Relaxed structures: PuNi5

In PuNi5, one Ni atom in 30 (6-fold site) was replaced by Co or Au. All runs used one cell of 36 atoms, in which the atoms and the lattice relaxed.

PuNi5 (P6/mmm), spin-polarized, relaxed in PBEsol:
{"group": "P6/mmm", "cell": {"a": 4.804, "c": 3.896}, "sites": [["Ni", "2c", "1/3", "2/3", 0], ["Ni", "3g", 0, 0.5, 0.5], ["Pu", "1a", 0, 0, 0]]}

PuNi5 (P6/mmm), spin-polarized, relaxed in LDA:
{"group": "P6/mmm", "cell": {"a": 4.743, "c": 3.856}, "sites": [["Ni", "2c", "1/3", "2/3", 0], ["Ni", "3g", 0, 0.5, 0.5], ["Pu", "1a", 0, 0, 0]]}

PuNi5 (P6/mmm), spin-polarized, relaxed in r2SCAN (doubtful):
{"group": "P6/mmm", "cell": {"a": 4.853, "c": 3.93}, "sites": [["Ni", "2c", "1/3", "2/3", 0], ["Ni", "3g", 0, 0.5, 0.5], ["Pu", "1a", 0, 0, 0]]}

Co substituting for Ni (6-fold site) in PuNi5 (P6/mmm), 1 in 30, spin-polarized, relaxed in PBEsol (doubtful):
{"group": "P-62m", "cell": {"a": 8.313, "c": 7.801}, "sites": [["Co", "1a", 0, 0, 0], ["Ni", "1b", 0, 0, 0.5], ["Ni", "2c", "1/3", "2/3", 0], ["Ni", "2d", "1/3", "2/3", 0.5], ["Ni", "3f", 0, 0.6647, 0], ["Ni", "3g", 0, 0.6653, 0.5], ["Ni", "6i", 0, 0.8332, 0.2492], ["Ni", "12l", 0.1667, 0.6665, 0.25], ["Pu", "3f", 0, 0.3303, 0], ["Pu", "3g", 0, 0.3327, 0.5]]}

Co substituting for Ni (6-fold site) in PuNi5 (P6/mmm), 1 in 30, spin-polarized, relaxed in LDA (doubtful):
{"group": "P-62m", "cell": {"a": 8.207, "c": 7.721}, "sites": [["Co", "1a", 0, 0, 0], ["Ni", "1b", 0, 0, 0.5], ["Ni", "2c", "1/3", "2/3", 0], ["Ni", "2d", "1/3", "2/3", 0.5], ["Ni", "3f", 0, 0.3365, 0], ["Ni", "3g", 0, 0.3343, 0.5], ["Ni", "6i", 0, 0.1668, 0.249], ["Ni", "12l", 0.1667, 0.5003, 0.2502], ["Pu", "3f", 0, 0.6705, 0], ["Pu", "3g", 0, 0.6672, 0.5]]}

Au substituting for Ni (6-fold site) in PuNi5 (P6/mmm), 1 in 30, spin-polarized, relaxed in PBEsol:
{"group": "P-62m", "cell": {"a": 8.374, "c": 7.844}, "sites": [["Au", "1a", 0, 0, 0], ["Ni", "1b", 0, 0, 0.5], ["Ni", "2c", "1/3", "2/3", 0], ["Ni", "2d", "1/3", "2/3", 0.5], ["Ni", "3f", 0, 0.6703, 0], ["Ni", "3g", 0, 0.6577, 0.5], ["Ni", "6i", 0, 0.8292, 0.2612], ["Ni", "12l", 0.1667, 0.6656, 0.2493], ["Pu", "3f", 0, 0.3472, 0], ["Pu", "3g", 0, 0.331, 0.5]]}

Au substituting for Ni (6-fold site) in PuNi5 (P6/mmm), 1 in 30, spin-polarized, relaxed in LDA:
{"group": "P-62m", "cell": {"a": 8.269, "c": 7.764}, "sites": [["Au", "1a", 0, 0, 0], ["Ni", "1b", 0, 0, 0.5], ["Ni", "2c", "1/3", "2/3", 0], ["Ni", "2d", "1/3", "2/3", 0.5], ["Ni", "3f", 0, 0.6712, 0], ["Ni", "3g", 0, 0.6565, 0.5], ["Ni", "6i", 0, 0.8291, 0.2616], ["Ni", "12l", 0.1667, 0.6656, 0.2492], ["Pu", "3f", 0, 0.3485, 0], ["Pu", "3g", 0, 0.3307, 0.5]]}

Au substituting for Ni (6-fold site) in PuNi5 (P6/mmm), 1 in 30, spin-polarized, relaxed in r2SCAN (doubtful):
{"group": "P-62m", "cell": {"a": 8.452, "c": 7.909}, "sites": [["Au", "1a", 0, 0, 0], ["Ni", "1b", 0, 0, 0.5], ["Ni", "2c", "1/3", "2/3", 0], ["Ni", "2d", "1/3", "2/3", 0.5], ["Ni", "3f", 0, 0.6684, 0], ["Ni", "3g", 0, 0.6586, 0.5], ["Ni", "6i", 0, 0.8291, 0.2608], ["Ni", "12l", 0.1667, 0.6655, 0.2502], ["Pu", "3f", 0, 0.3473, 0], ["Pu", "3g", 0, 0.3316, 0.5]]}
